Relaxed structures: Ru3RhPt2

Films of Ru3RhPt2 with (11-20) faces were cut to different thicknesses. Each has the bulk's composition, and bare surfaces. The in-plane lattice was held at the bulk's, and all atoms relaxed.

Ru3RhPt2 (P3m1), relaxed in r2SCAN+D3(BJ):
{"group": "P3m1", "cell": {"a": 2.708, "c": 13.236}, "sites": [["Pt", "1a", 0, 0, 0.5928], ["Pt", "1c", "2/3", "1/3", 0.4109], ["Rh", "1a", 0, 0, 0.2371], ["Ru", "1a", 0, 0, 0.9192], ["Ru", "1c", "2/3", "1/3", 0.0768], ["Ru", "1c", "2/3", "1/3", 0.7632]]}

The (11-20) surface of Ru3RhPt2 (P3m1), 4.1 Å film, relaxed in r2SCAN:
18
Lattice="13.2968 0 0 0 4.7081 0 0 0 15.7065" pbc="T T F"
Pt 5.401 2.439 6.492
Pt 7.79 3.787 6.524
Rh 10.109 2.486 6.637
Ru 1.09 2.573 6.668
Ru 3.216 3.757 6.672
Ru 12.271 3.789 6.67
Pt 5.54 0.084 7.853
Rh 9.992 0.144 7.853
Ru 1.115 0.262 7.853
Ru 3.344 1.381 7.853
Ru 12.162 1.374 7.853
Pt 7.765 1.464 7.853
Ru 1.09 2.573 9.038
Ru 3.216 3.757 9.034
Ru 12.271 3.789 9.037
Rh 10.109 2.486 9.069
Pt 5.401 2.439 9.214
Pt 7.79 3.787 9.183

The (11-20) surface of Ru3RhPt2 (P3m1), 4.1 Å film, relaxed in PBEsol:
18
Lattice="13.2079 0 0 0 4.6877 0 0 0 15.7065" pbc="T T F"
Pt 5.381 2.441 6.516
Pt 7.744 3.781 6.535
Rh 10.036 2.467 6.635
Ru 1.085 2.531 6.667
Ru 3.197 3.758 6.675
Ru 12.176 3.773 6.673
Pt 5.496 0.098 7.853
Rh 9.927 0.134 7.853
Ru 1.102 0.224 7.853
Ru 3.297 1.394 7.853
Ru 12.094 1.376 7.853
Pt 7.717 1.461 7.853
Ru 1.085 2.531 9.04
Ru 3.197 3.758 9.032
Ru 12.176 3.773 9.033
Rh 10.036 2.467 9.071
Pt 5.381 2.441 9.19
Pt 7.744 3.781 9.171

The (11-20) surface of Ru3RhPt2 (P3m1), 4.1 Å film, relaxed in r2SCAN+D3(BJ):
18
Lattice="13.2357 0 0 0 4.6903 0 0 0 15.7065" pbc="T T F"
Pt 5.384 2.413 6.477
Pt 7.752 3.787 6.51
Rh 10.053 2.475 6.633
Ru 1.084 2.561 6.665
Ru 3.209 3.743 6.669
Ru 12.21 3.781 6.667
Pt 5.519 0.068 7.853
Rh 9.94 0.141 7.853
Ru 1.113 0.258 7.853
Ru 3.335 1.379 7.853
Ru 12.105 1.374 7.853
Pt 7.723 1.473 7.853
Ru 1.084 2.561 9.041
Ru 3.209 3.743 9.037
Ru 12.21 3.781 9.04
Rh 10.053 2.475 9.073
Pt 5.384 2.413 9.229
Pt 7.752 3.787 9.197

The (11-20) surface of Ru3RhPt2 (P3m1), 5.4 Å film, relaxed in r2SCAN:
24
Lattice="13.2968 0 0 0 4.7081 0 0 0 17.0597" pbc="T T F"
Pt 5.43 2.423 6.505
Pt 7.827 3.862 6.519
Rh 10.121 2.417 6.612
Ru 1.092 2.559 6.683
Ru 3.209 3.796 6.701
Ru 12.241 3.756 6.716
Pt 5.501 0.056 7.732
Pt 7.78 1.537 7.739
Ru 1.109 0.147 7.854
Rh 10.011 0.066 7.856
Ru 12.19 1.433 7.86
Ru 3.269 1.489 7.857
Rh 10.011 2.42 9.203
Ru 1.109 2.501 9.205
Ru 3.269 3.843 9.202
Ru 12.19 3.787 9.2
Pt 5.501 2.41 9.328
Pt 7.78 3.891 9.321
Ru 12.241 1.402 10.344
Rh 10.121 0.063 10.448
Ru 1.092 0.205 10.376
Ru 3.209 1.442 10.359
Pt 7.827 1.508 10.541
Pt 5.43 0.069 10.555

The (11-20) surface of Ru3RhPt2 (P3m1), 5.4 Å film, relaxed in PBEsol:
24
Lattice="13.2079 0 0 0 4.6877 0 0 0 17.0597" pbc="T T F"
Pt 5.4 2.403 6.525
Pt 7.769 3.847 6.54
Rh 10.043 2.397 6.617
Ru 1.082 2.527 6.679
Ru 3.193 3.794 6.7
Ru 12.152 3.767 6.707
Pt 5.464 0.049 7.749
Rh 9.957 0.058 7.849
Pt 7.734 1.527 7.754
Ru 1.095 0.126 7.853
Ru 3.241 1.491 7.855
Ru 12.118 1.455 7.856
Rh 9.957 2.401 9.21
Ru 1.095 2.469 9.207
Ru 3.241 3.835 9.205
Ru 12.118 3.798 9.203
Pt 5.464 2.393 9.311
Pt 7.734 3.871 9.306
Rh 10.043 0.053 10.442
Ru 1.082 0.183 10.381
Ru 3.193 1.45 10.36
Ru 12.152 1.423 10.353
Pt 5.4 0.059 10.535
Pt 7.769 1.503 10.519

The (11-20) surface of Ru3RhPt2 (P3m1), 5.4 Å film, relaxed in r2SCAN+D3(BJ):
24
Lattice="13.2357 0 0 0 4.6903 0 0 0 17.0597" pbc="T T F"
Pt 5.406 2.405 6.497
Pt 7.79 3.85 6.511
Rh 10.071 2.396 6.601
Ru 1.087 2.542 6.675
Ru 3.195 3.794 6.688
Ru 12.181 3.755 6.704
Pt 5.478 0.049 7.736
Pt 7.746 1.533 7.743
Ru 1.103 0.139 7.855
Rh 9.967 0.057 7.856
Ru 12.136 1.439 7.86
Ru 3.255 1.491 7.862
Rh 9.967 2.403 9.204
Ru 1.103 2.485 9.205
Ru 3.255 3.836 9.198
Ru 12.136 3.784 9.2
Pt 5.478 2.394 9.324
Pt 7.746 3.878 9.317
Ru 1.087 0.197 10.385
Ru 3.195 1.449 10.371
Ru 12.181 1.41 10.355
Rh 10.071 0.051 10.458
Pt 7.79 1.505 10.548
Pt 5.406 0.06 10.563

The (11-20) surface of Ru3RhPt2 (P3m1), 6.8 Å film, relaxed in r2SCAN:
30
Lattice="13.2968 0 0 0 4.7081 0 0 0 18.4129" pbc="T T F"
Pt 5.409 2.445 6.561
Rh 10.136 2.384 6.63
Ru 1.078 2.5 6.641
Pt 7.81 3.8 6.593
Ru 3.164 3.838 6.677
Ru 12.274 3.832 6.668
Pt 7.82 1.462 7.747
Rh 10.094 0.034 7.817
Pt 5.456 0.081 7.752
Ru 1.079 0.132 7.85
Ru 3.218 1.498 7.856
Ru 12.232 1.483 7.86
Ru 1.087 2.414 9.206
Pt 5.457 2.402 9.206
Rh 10.101 2.36 9.206
Pt 7.819 3.853 9.206
Ru 12.271 3.941 9.206
Ru 3.178 3.967 9.206
Rh 10.094 0.034 10.596
Ru 1.079 0.132 10.563
Ru 3.218 1.498 10.557
Ru 12.232 1.483 10.553
Pt 5.456 0.081 10.661
Pt 7.82 1.462 10.666
Ru 3.164 3.838 11.735
Ru 12.274 3.832 11.745
Rh 10.136 2.384 11.783
Ru 1.078 2.5 11.772
Pt 7.81 3.8 11.82
Pt 5.409 2.445 11.852

The (11-20) surface of Ru3RhPt2 (P3m1), 6.8 Å film, relaxed in PBEsol:
30
Lattice="13.2079 0 0 0 4.6877 0 0 0 18.4129" pbc="T T F"
Pt 5.382 2.425 6.568
Rh 10.058 2.379 6.642
Ru 1.075 2.456 6.643
Pt 7.758 3.803 6.595
Ru 3.156 3.828 6.68
Ru 12.182 3.832 6.673
Rh 10.016 0.041 7.83
Pt 5.426 0.071 7.765
Pt 7.761 1.475 7.763
Ru 1.073 0.104 7.855
Ru 3.195 1.495 7.857
Ru 12.158 1.485 7.863
Ru 1.083 2.387 9.206
Pt 5.422 2.386 9.206
Rh 10.028 2.356 9.206
Pt 7.76 3.85 9.206
Ru 3.169 3.943 9.206
Ru 12.176 3.922 9.206
Ru 12.158 1.485 10.55
Rh 10.016 0.041 10.583
Ru 1.073 0.104 10.558
Pt 5.426 0.071 10.648
Ru 3.195 1.495 10.556
Pt 7.761 1.475 10.65
Ru 3.156 3.828 11.733
Ru 12.182 3.832 11.74
Pt 5.382 2.425 11.845
Rh 10.058 2.379 11.771
Ru 1.075 2.456 11.77
Pt 7.758 3.803 11.818

The (11-20) surface of Ru3RhPt2 (P3m1), 6.8 Å film, relaxed in r2SCAN+D3(BJ):
30
Lattice="13.2357 0 0 0 4.6903 0 0 0 18.4129" pbc="T T F"
Pt 5.386 2.428 6.548
Rh 10.086 2.374 6.627
Ru 1.075 2.475 6.634
Pt 7.774 3.796 6.584
Ru 3.152 3.828 6.669
Ru 12.217 3.829 6.662
Rh 10.044 0.034 7.819
Pt 5.433 0.073 7.753
Pt 7.78 1.466 7.751
Ru 1.075 0.121 7.852
Ru 3.204 1.495 7.854
Ru 12.178 1.482 7.86
Ru 1.084 2.4 9.206
Pt 5.435 2.387 9.206
Rh 10.05 2.352 9.206
Pt 7.78 3.846 9.206
Ru 3.171 3.948 9.206
Ru 12.209 3.926 9.206
Rh 10.044 0.034 10.594
Ru 1.075 0.121 10.561
Ru 3.204 1.495 10.559
Ru 12.178 1.482 10.553
Pt 5.433 0.073 10.66
Pt 7.78 1.466 10.662
Ru 3.152 3.828 11.744
Rh 10.086 2.374 11.786
Ru 1.075 2.475 11.779
Pt 7.774 3.796 11.829
Ru 12.217 3.829 11.751
Pt 5.386 2.428 11.865

The (11-20) surface of Ru3RhPt2 (P3m1), 8.1 Å film, relaxed in r2SCAN:
36
Lattice="13.2968 0 0 0 4.7081 0 0 0 19.7661" pbc="T T F"
Pt 5.388 2.46 6.525
Ru 1.083 2.436 6.597
Rh 10.13 2.436 6.649
Pt 7.812 3.809 6.58
Ru 3.163 3.852 6.663
Ru 12.288 3.858 6.666
Pt 5.449 0.087 7.762
Ru 3.191 1.494 7.837
Pt 7.8 1.467 7.764
Ru 12.272 1.485 7.842
Ru 1.085 0.083 7.858
Rh 10.097 0.085 7.87
Ru 1.091 2.379 9.185
Pt 5.428 2.4 9.21
Rh 10.126 2.375 9.193
Pt 7.819 3.833 9.227
Ru 3.175 3.917 9.193
Ru 12.272 3.918 9.203
Pt 7.819 1.479 10.539
Ru 1.091 0.025 10.582
Pt 5.428 0.046 10.556
Rh 10.126 0.021 10.573
Ru 3.175 1.563 10.573
Ru 12.272 1.564 10.563
Ru 1.085 2.437 11.908
Rh 10.097 2.439 11.896
Ru 3.191 3.848 11.929
Ru 12.272 3.839 11.924
Pt 5.449 2.441 12.004
Pt 7.8 3.821 12.002
Rh 10.13 0.082 13.118
Ru 3.163 1.498 13.103
Ru 12.288 1.504 13.1
Ru 1.083 0.082 13.17
Pt 5.388 0.106 13.241
Pt 7.812 1.455 13.186

The (11-20) surface of Ru3RhPt2 (P3m1), 8.1 Å film, relaxed in PBEsol:
36
Lattice="13.2079 0 0 0 4.6877 0 0 0 19.7661" pbc="T T F"
Pt 5.364 2.436 6.541
Ru 1.079 2.41 6.616
Pt 7.765 3.808 6.584
Rh 10.052 2.42 6.659
Ru 3.153 3.843 6.667
Ru 12.192 3.846 6.675
Pt 5.421 0.074 7.775
Ru 3.178 1.494 7.85
Pt 7.743 1.477 7.773
Ru 1.079 0.071 7.865
Rh 10.02 0.079 7.879
Ru 12.185 1.487 7.857
Ru 1.085 2.364 9.192
Pt 5.403 2.383 9.214
Rh 10.042 2.364 9.201
Pt 7.76 3.835 9.228
Ru 3.165 3.9 9.196
Ru 12.182 3.899 9.205
Pt 7.76 1.491 10.538
Ru 1.085 0.02 10.575
Pt 5.403 0.039 10.552
Rh 10.042 0.02 10.566
Ru 3.165 1.556 10.57
Ru 12.182 1.555 10.561
Ru 1.079 2.414 11.901
Rh 10.02 2.423 11.887
Ru 3.178 3.838 11.916
Ru 12.185 3.831 11.909
Pt 5.421 2.418 11.991
Pt 7.743 3.821 11.993
Ru 1.079 0.066 13.15
Rh 10.052 0.077 13.108
Ru 3.153 1.499 13.099
Ru 12.192 1.502 13.091
Pt 5.364 0.092 13.225
Pt 7.765 1.464 13.182

The (11-20) surface of Ru3RhPt2 (P3m1), 8.1 Å film, relaxed in r2SCAN+D3(BJ):
36
Lattice="13.2357 0 0 0 4.6903 0 0 0 19.7661" pbc="T T F"
Pt 5.367 2.443 6.516
Ru 1.079 2.41 6.594
Rh 10.08 2.422 6.646
Pt 7.779 3.807 6.567
Ru 3.15 3.845 6.655
Ru 12.228 3.847 6.663
Pt 5.427 0.079 7.764
Ru 3.18 1.493 7.839
Pt 7.761 1.474 7.766
Ru 12.215 1.483 7.847
Ru 1.082 0.074 7.863
Rh 10.047 0.082 7.875
Ru 1.088 2.366 9.185
Pt 5.41 2.384 9.208
Rh 10.069 2.366 9.192
Pt 7.778 3.834 9.223
Ru 3.168 3.904 9.192
Ru 12.212 3.902 9.203
Pt 7.778 1.489 10.543
Ru 1.088 0.021 10.581
Pt 5.41 0.039 10.558
Rh 10.069 0.021 10.574
Ru 3.168 1.558 10.574
Ru 12.212 1.556 10.563
Ru 1.082 2.419 11.903
Rh 10.047 2.427 11.891
Ru 3.18 3.838 11.927
Ru 12.215 3.828 11.919
Pt 5.427 2.424 12.002
Pt 7.761 3.819 12
Rh 10.08 0.077 13.12
Ru 3.15 1.5 13.111
Ru 12.228 1.502 13.103
Ru 1.079 0.065 13.172
Pt 5.367 0.097 13.25
Pt 7.779 1.461 13.199
